Computed properties of Sr5Ta2Sb2O15 (P3m1)

Sr5Ta2Sb2O15 was built from Sr5Ta4O15 (P-3m1) by replacing 50% of the Ta by Sb in an ordered pattern.

We optimised the atoms and lattice with plane-wave HSE06 in VASP, keeping the symmetry. For comparison we relaxed it with r2SCAN (VASP).

Computing times, on virtual CPUs of a shared Intel Xeon server
Method | k-points | One run
HSE06 (VASP) | 2×2×1 | 5.4 min on 8 CPUs
r2SCAN (VASP) | 5×5×2 | 5.7 min on 2 CPUs
LAK (VASP) | 5×5×2 | 7.5 min on 2 CPUs
r2SCAN0 (VASP) | 3×3×1 | 7.2 min on 16 CPUs
One run is the wall time to compute the 24-atom cell from scratch, at fixed geometry with those k-points, plus any analysis of its bands, orbitals and charges, which differs between methods. Semilocal runs correct the energies, forces and stresses of HSE06 (VASP) for a coarse k-mesh, and a single run's time leaves them out.

A machine-learned potential finds that this structure, once disturbed, distorts and gains at least 11 meV per atom. Spin-orbit coupling is left out of the properties listed below, though the crystal holds Sb. The HSE06 k-mesh is coarse, which can put its gap about 0.1 eV off.

The crystal is trigonal (P3m1). Its primitive cell in extended XYZ format, in Å:
24
Lattice="5.653 0 0 -2.8265 4.8957 0 0 0 11.5658" pbc="T T T"
O 0 4.888 0.024
O -1.406 2.452 0.024
O 1.406 2.452 0.024
O -1.437 4.093 9.39
O 4.261 0.804 2.223
O 0 1.605 9.39
O 2.827 3.288 2.223
O 1.437 4.093 9.39
O 1.392 0.804 2.223
O -1.373 4.057 4.472
O 4.232 0.82 7.065
O 0 1.678 4.472
O 2.827 3.255 7.065
O 1.373 4.057 4.472
O 1.421 0.82 7.065
Sr 0 0 11.497
Sr 0 3.264 2.605
Sr 2.827 1.632 8.972
Sr 0 3.264 6.404
Sr 2.827 1.632 5.098
Sb 0 0 3.601
Sb 0 3.264 10.401
Ta 0 0 7.918
Ta 2.827 1.632 1.205

Property | Method and value
Band gap (eV) | HSE06 gives 4.68, r2SCAN gives 3.52
Formation energy (eV/atom) | HSE06 gives −2.664, r2SCAN gives −2.862
Volume per atom (Å³) | HSE06 gives 13.34, r2SCAN gives 13.36
Harmonic-mean electron mass (m_e) | r2SCAN gives 0.987

In HSE06 the gap is nearly direct. PBEsol in the program VASP disagrees on the harmonic-mean electron mass, giving 0.568 m_e.

At 0 K, the machine-learned potential MACE-MPA-0 finds it unstable, with imaginary vibration at the zone centre (down to 131i cm⁻¹).